Hf4TiMo (Amm2)

Hf4TiMo was derived from Ti5W (Cmmm) by replacing 80% of the Ti by Hf in an ordered pattern, then replacing W by Mo.

Our DFT code relaxed the cell in r2SCAN, with our DFT code's soft PAW datasets, plane waves to 500 eV, Gaussian smearing of 0.1 eV. That geometry also served for the hybrid HSE06 (our DFT code). A copy was also relaxed with PBEsol (our DFT code) and the machine-learned potential PET-OMat-S.

Computing times, on virtual CPUs of a shared AMD EPYC server
Method | k-points | One run
r2SCAN (our DFT code) | 9×9×12 | 4 min on 1 CPU
r2SCAN (VASP) | 9×9×12 | not given
PBEsol (our DFT code) | 9×9×12 | 2.7 min on 1 CPU
r2SCAN+rVV10 (VASP) | 9×9×12 | not given
HSE06 (our DFT code) | 7×7×10 | 86 s on 12 CPUs
PET-OMat-S | n/a | under 1 s on 1 CPU
One run is the wall time to compute the 6-atom cell from scratch, at fixed geometry with those k-points, plus any analysis of its bands, orbitals and charges, which differs between methods.

HSE06 tends to make a metal's bands too wide and its moments too large, so a GGA is often nearer to measurement. The density of states is a broadened average over interpolated bands, and can be 20% or more from the value at the Fermi level itself.

The crystal is orthorhombic (Amm2). Its primitive cell in JSON:
{"lattice_angstrom": [[2.4242, -7.5338, 0.0], [2.4242, 7.5338, 0.0], [0.0, 0.0, 3.3362]], "species": ["Hf", "Hf", "Hf", "Hf", "Ti", "Mo"], "fractional": [[0.0021, 0.9979, 0.0], [0.6423, 0.3577, 0.0], [0.3572, 0.6428, 0.0], [0.8167, 0.1833, 0.5], [0.1817, 0.8183, 0.5], [0.5, 0.5, 0.5]]}

Property | Method and value
Formation energy (eV/atom) | r2SCAN gives 0.033, PBEsol gives 0.031, PET-OMat-S gives 0.030
Volume per atom (Å³) | r2SCAN gives 20.31, PBEsol gives 19.65, PET-OMat-S gives 20.36
Bulk modulus (GPa) | PET-OMat-S gives 107
Density of states at E_F (states/eV per atom) | r2SCAN gives 1.05, HSE06 gives 0.76, PBEsol gives 1.24

It has no band gap in r2SCAN, and the states at the Fermi level are mainly Hf d and Ti d. It has none in HSE06 either.

At 0 K, PET-OMat-S finds no imaginary vibration in a supercell of 24 atoms. In r2SCAN it is unstable against its elements.